Relaxed structures: ZrTi3O8

One point defect at a time was put into ZrTi3O8: Ti vacancy (site 2 of 3); Ti vacancy (site 3 of 3). The perfect cell has 36 atoms. Its lattice was held, and the atoms relaxed.

A neutral Ti vacancy (site 3 of 3) in ZrTi3O8 (Cm), 36-atom cell, spin-polarized, relaxed in PBEsol (VASP):
35
Lattice="2.7794 0 -7.1266 5.2832 -5.7562 0.0387 -5.2832 -5.7562 -0.0387" pbc="T T T"
Ti 2.805 -7.705 -7.111
Ti 8.018 -5.756 -7.053
Ti 2.805 -3.808 -7.111
O -0.657 -5.756 -6.75
O 4.735 -7.766 -6.352
O 4.735 -3.746 -6.352
O -2.828 -5.756 -5.404
O 2.533 -7.631 -5.23
O 2.533 -3.882 -5.23
Ti 4.338 -7.584 -4.49
Ti 4.338 -3.928 -4.49
O 4.651 -5.756 -4.174
O 0.958 -9.6 -3.976
O 0.86 -5.756 -4.012
O 0.958 -1.913 -3.976
O -0.846 -7.894 -3.856
O -0.846 -3.618 -3.856
Zr -3.72 -5.756 -3.655
Zr 1.245 -7.609 -3.557
Zr 1.245 -3.903 -3.557
O 3.324 -7.674 -2.762
O 3.324 -3.838 -2.762
O -1.873 -5.756 -2.747
O -4.122 -5.756 -1.599
O 1.169 -7.645 -1.518
O 1.169 -3.868 -1.518
Ti -2.066 -5.756 -0.941
O -1.784 -7.689 -0.76
Ti 3.054 -7.695 -0.807
O -1.784 -3.824 -0.76
Ti 3.054 -3.818 -0.807
O 3.379 -5.756 -0.749
O -0.394 -9.583 -0.177
O -0.394 -1.93 -0.177
O -0.31 -5.756 -0.129
